Crystal record: Nb2Ti4Co3 (P-3m1)

Nb2Ti4Co3 was built from Nb2W4Mo3 (P-3m1) by replacing W by Ti, then replacing Mo by Co.

PBEsol: plane-wave DFT (GPAW), gave the structure
SevenNet-l3i5: machine-learned potential, relaxed for itself
r2SCAN: meta-GGA DFT (VASP), at the PBEsol geometry
MS-PBEl: meta-GGA DFT (VASP), at the PBEsol geometry

Computing times, on virtual CPUs of a shared AMD EPYC server
Method | k-points | One run
PBEsol (GPAW) | 8×8×4 | 5.7 min on 8 CPUs
r2SCAN (VASP) | 8×8×4 | not given
MS-PBEl (VASP) | 8×8×4 | not given
SevenNet-l3i5 | n/a | under 1 s on 1 CPU
One run is the wall time to compute the 9-atom cell from scratch, at fixed geometry with those k-points, plus any analysis of its bands, orbitals and charges, which differs between methods.

MS-PBEl is a meta-GGA “made simple”, meant for molecules on metals. The density of states is a broadened average over interpolated bands, and can be 20% or more from the value at the Fermi level itself. Bulk Nb2Ti4Co3 was computed with parallel spins. At its relaxed geometry under PBEsol, one antiparallel start ends within 15 meV per magnetic atom, so the true order is left open.

Property | Method and value
Formation energy (eV/atom) | PBEsol gives −0.110, SevenNet-l3i5 gives −0.104
Spin moment per atom (μB) | PBEsol gives 0.17, r2SCAN gives 0.31, MS-PBEl gives 0.24
Volume per atom (Å³) | PBEsol gives 13.94, SevenNet-l3i5 gives 14.51
Density of states at E_F (states/eV per atom) | PBEsol gives 1.14, r2SCAN gives 0.86, MS-PBEl gives 1.02

It has no band gap in PBEsol, and the states at the Fermi level are mainly Co d, Ti d and Nb d.

At 0 K, SevenNet-l3i5 finds it unstable against strain.

Trigonal, P-3m1 (No. 164), with a = 4.292 Å, c = 7.863 Å
Nb 2d (1/3, 2/3, 0.240)
Co 1a (0, 0, 0), 2d (2/3, 1/3, 0.442)
Ti 2c (0, 0, 0.337), 2d (2/3, 1/3, 0.108)